Relaxed structures: VOF3

Sheets with different numbers of (100) layers were taken from layered VOF3, stacked as in the bulk. Indices refer to the conventional cell of the ordered crystal (Cmc21). Each sheet stands free in vacuum, and its atoms and in-plane lattice relaxed.

VOF3 (Cmc21), relaxed in HSE06+D3 (VASP):
{"group": "Cmc2_1", "cell": {"a": 8.277, "b": 5.959, "c": 5.587}, "sites": [["F", "4a", 0, 0.4598, 0.6875], ["F", "8b", 0.1952, 0.2396, 0.4113], ["O", "4a", 0, 0.0244, 0.7138], ["V", "4a", 0, 0.216, 0.5183]]}

VOF3 (Cmc21), relaxed in rVV10 (our DFT code):
{"group": "Cmc2_1", "cell": {"a": 8.034, "b": 5.677, "c": 5.62}, "sites": [["F", "4a", 0, 0.4917, 0.6714], ["F", "8b", 0.2086, 0.2412, 0.4189], ["O", "4a", 0, 0.0254, 0.7205], ["V", "4a", 0, 0.2219, 0.5126]]}

VOF3 (Cmc21), relaxed in r2SCAN+D3(BJ) (our DFT code):
{"group": "Cmc2_1", "cell": {"a": 7.989, "b": 5.584, "c": 5.538}, "sites": [["F", "4a", 0, 0.4898, 0.6752], ["F", "8b", 0.2073, 0.2432, 0.4198], ["O", "4a", 0, 0.0217, 0.7165], ["V", "4a", 0, 0.2217, 0.5109]]}

A sheet of VOF3 (Cmc21), 1 layer, unstable to distortion according to a learned potential, relaxed in HSE06+D3 (VASP):
10
Lattice="5.4728 0 0 0 5.7011 0 0 0 16.3517" pbc="T T F"
F 0.466 1.343 6.542
F 3.203 4.358 6.542
O 4.155 0.279 8.176
V 5.388 1.277 8.176
F 4.617 2.846 8.176
F 1.88 2.855 8.176
V 2.651 4.424 8.176
O 1.419 5.422 8.176
F 0.466 1.343 9.81
F 3.203 4.358 9.81

A sheet of VOF3 (Cmc21), 1 layer, unstable to distortion according to a learned potential, relaxed in rVV10 (our DFT code):
10
Lattice="5.4711 0 0 0 5.5669 0 0 0 16.3517" pbc="T T F"
F 0.452 1.312 6.504
F 3.187 4.255 6.504
O 4.071 0.342 8.176
V 5.394 1.277 8.176
F 1.983 2.639 8.176
F 4.718 2.927 8.176
V 2.659 4.29 8.176
O 1.336 5.225 8.176
F 0.452 1.312 9.848
F 3.187 4.255 9.848

A sheet of VOF3 (Cmc21), 1 layer, unstable to distortion according to a learned potential, relaxed in r2SCAN+D3(BJ) (our DFT code):
10
Lattice="5.389 0 0 0 5.4517 0 0 0 16.3517" pbc="T T F"
F 0.436 1.302 6.52
F 3.131 4.149 6.52
O 4.028 0.317 8.176
V 5.326 1.254 8.176
F 1.94 2.575 8.176
F 4.634 2.877 8.176
V 2.632 4.198 8.176
O 1.333 5.135 8.176
F 0.436 1.302 9.832
F 3.131 4.149 9.832

A sheet of VOF3 (Cmc21), 2 layers, relaxed in HSE06+D3 (VASP):
20
Lattice="5.5171 0 0 0 5.8594 0 0 0 20.3687" pbc="T T F"
F 0.488 1.432 6.43
F 3.247 4.427 6.43
O 4.25 0.228 8.008
V 5.422 1.291 8.047
V 2.663 4.568 8.047
O 1.492 5.632 8.008
F 4.569 2.808 8.087
F 1.811 3.051 8.087
F 0.485 1.339 9.675
F 3.244 4.52 9.675
F 3.244 1.59 10.694
F 0.485 4.269 10.694
F 1.811 0.121 12.282
V 2.663 1.638 12.322
V 5.422 4.221 12.322
F 4.569 5.738 12.282
O 1.492 2.702 12.361
O 4.25 3.157 12.361
F 3.247 1.498 13.938
F 0.488 4.362 13.938

A sheet of VOF3 (Cmc21), 2 layers, relaxed in rVV10 (our DFT code):
20
Lattice="5.5082 0 0 0 5.5957 0 0 0 20.3687" pbc="T T F"
F 0.477 1.463 6.433
F 3.231 4.132 6.433
O 4.142 0.302 7.982
O 1.388 5.294 7.982
V 5.43 1.277 8.087
V 2.676 4.319 8.087
F 1.949 2.7 8.212
F 4.703 2.896 8.212
F 0.438 1.188 9.766
F 3.192 4.407 9.766
F 3.192 1.609 10.603
F 0.438 3.986 10.603
F 4.703 0.098 12.157
F 1.949 5.498 12.157
V 2.676 1.521 12.282
V 5.43 4.075 12.282
O 1.388 2.496 12.387
O 4.142 3.1 12.387
F 3.231 1.334 13.935
F 0.477 4.261 13.935

A sheet of VOF3 (Cmc21), 2 layers, relaxed in r2SCAN+D3(BJ) (our DFT code):
20
Lattice="5.4225 0 0 0 5.4663 0 0 0 20.3687" pbc="T T F"
F 0.463 1.467 6.451
F 3.174 3.999 6.451
O 4.09 0.284 7.966
O 1.379 5.182 7.966
V 5.358 1.252 8.085
V 2.647 4.214 8.085
F 1.91 2.622 8.228
F 4.622 2.844 8.228
F 0.421 1.152 9.747
F 3.132 4.314 9.747
F 3.132 1.581 10.621
F 0.421 3.885 10.621
F 4.622 0.111 12.141
F 1.91 5.355 12.141
V 2.647 1.481 12.284
V 5.358 3.985 12.284
O 1.379 2.449 12.403
O 4.09 3.017 12.403
F 3.174 1.266 13.918
F 0.463 4.201 13.918
